Relaxed structures: Mn3Ir

Biaxial strain was applied to Mn3Ir in the (10-10) plane. Positive strain is tensile. The atoms and the rest of the lattice relaxed, so that the only stress is the imposed one.

Mn3Ir (P63/mmc), relaxed in PW91 (VASP):
{"group": "P6_3/mmc", "cell": {"a": 5.175, "c": 4.034}, "sites": [["Ir", "2c", "1/3", "2/3", 0.25], ["Mn", "6h", 0.1555, 0.311, 0.75]]}

Mn3Ir (P63/mmc), +0.8% biaxial strain in the (10-10) plane, relaxed in PBE (our DFT code):
{"group": "Cmcm", "cell": {"a": 5.207, "b": 8.895, "c": 4.074}, "sites": [["Ir", "4c", 0, 0.3345, 0.75], ["Mn", "4c", 0, 0.1568, 0.25], ["Mn", "8g", 0.234, 0.0788, 0.75]]}

Mn3Ir (P63/mmc), +1.6% biaxial strain in the (10-10) plane, relaxed in PBE (our DFT code):
{"group": "Cmcm", "cell": {"a": 5.249, "b": 8.846, "c": 4.107}, "sites": [["Ir", "4c", 0, 0.3356, 0.75], ["Mn", "4c", 0, 0.1571, 0.25], ["Mn", "8g", 0.233, 0.0792, 0.75]]}

Mn3Ir (P63/mmc), +2.4% biaxial strain in the (10-10) plane, relaxed in PBE (our DFT code):
{"group": "Cmcm", "cell": {"a": 5.29, "b": 8.797, "c": 4.139}, "sites": [["Ir", "4c", 0, 0.3367, 0.75], ["Mn", "4c", 0, 0.1576, 0.25], ["Mn", "8g", 0.2319, 0.0796, 0.75]]}

Mn3Ir (P63/mmc), +2.4% biaxial strain in the (10-10) plane, relaxed in PW91 (VASP):
{"group": "Cmcm", "cell": {"a": 5.299, "b": 8.805, "c": 4.132}, "sites": [["Ir", "4c", 0, 0.337, 0.75], ["Mn", "4c", 0, 0.1569, 0.25], ["Mn", "8g", 0.2297, 0.0792, 0.75]]}

Mn3Ir (P63/mmc), +2.4% biaxial strain in the (10-10) plane, other dimensions held, relaxed in PBE (our DFT code):
{"group": "Cmcm", "cell": {"a": 5.29, "b": 8.948, "c": 4.139}, "sites": [["Ir", "4c", 0, 0.3352, 0.75], ["Mn", "4c", 0, 0.1564, 0.25], ["Mn", "8g", 0.2322, 0.0786, 0.75]]}
